Tetragonal SrAu2In2 from first principles

SrAu2In2 was modelled from SrAu2Al2 (P4/nmm) by replacing Al by In.

r2SCAN: meta-GGA DFT (our DFT code), gave the structure
HSE06: hybrid DFT (our DFT code), relaxed for itself
PBEsol: plane-wave DFT (our DFT code), relaxed for itself
MACE-MPA-0: machine-learned potential, relaxed for itself

Computing times, on virtual CPUs of a shared AMD EPYC server
Method | k-points | One run
r2SCAN (our DFT code) | 7×7×3 | 58 s on 1 CPU
PBEsol (our DFT code) | 7×7×3 | 36 s on 1 CPU
MS1 (VASP) | 7×7×3 | not given
r2SCAN+SOC (our DFT code) | 7×7×3 | 68 s on 2 CPUs
HSE12s (our DFT code) | 7×7×3 | 42 s on 8 CPUs
HSE06 (our DFT code) | 7×7×3 | 50 s on 8 CPUs
MACE-MPA-0 | n/a | under 1 s on 1 CPU
One run is the wall time to compute the 10-atom cell from scratch, at fixed geometry with those k-points, plus any analysis of its bands, orbitals and charges, which differs between methods.

A machine-learned potential finds that this structure, once disturbed, distorts and gains at least 15 meV per atom. HSE06 tends to make a metal's bands too wide and its moments too large, so a GGA is often nearer to measurement. The density of states is a broadened average over interpolated bands, and can be 20% or more from the value at the Fermi level itself.

{"space_group": "P4/nmm (No. 129, origin choice 1)", "abc_angstrom": [4.73, 4.73, 11.18], "angles": [90, 90, 90], "sites": [["In", "2b", 0, 0, 0.5], ["In", "2c", 0, 0.5, 0.1253], ["Sr", "2c", 0.5, 0, 0.2429], ["Au", "2a", 0, 0, 0], ["Au", "2c", 0, 0.5, 0.3669]]}

Property | r2SCAN | HSE06 | PBEsol | MACE-MPA-0
Formation energy (eV/atom) | −0.618 | −0.549 | −0.535 | −0.531
Volume per atom (Å³) | 25.01 | 25.25 | 24.39 | 26.07
Density of states at E_F (states/eV per atom) | 0.44 | 0.39 | 0.46 | n/a
Highest phonon at Γ (cm⁻¹) | n/a | n/a | 166 | 144

It has no band gap in r2SCAN. It has none in HSE12s or HSE06 either.

At 0 K, r2SCAN finds a vibration that is very soft or unstable.